Relaxed structures: PbSn

The crystal structure of PbSn was changed from P2/c to CsCl type or CuPt type. The composition was held, and the atoms and the lattice relaxed within each structure's symmetry.

PbSn (P2/c), unstable to distortion according to a learned potential, relaxed in PBEsol (GPAW):
{"group": "P2/c", "cell": {"a": 3.223, "b": 8.527, "c": 4.463, "beta": 109.79}, "sites": [["Pb", "2f", 0.5, 0.1357, 0.75], ["Sn", "2e", 0, 0.3832, 0.25]]}

PbSn (Pm-3m), unstable to distortion according to a learned potential, relaxed in PBEsol (GPAW):
{"group": "Pm-3m", "cell": {"a": 3.818}, "sites": [["Pb", "1b", 0.5, 0.5, 0.5], ["Sn", "1a", 0, 0, 0]]}

PbSn (R-3m), relaxed in PBEsol (GPAW):
{"group": "R-3m", "cell": {"a": 3.403, "c": 16.84}, "sites": [["Pb", "3b", 0, 0, 0.5], ["Sn", "3a", 0, 0, 0]]}
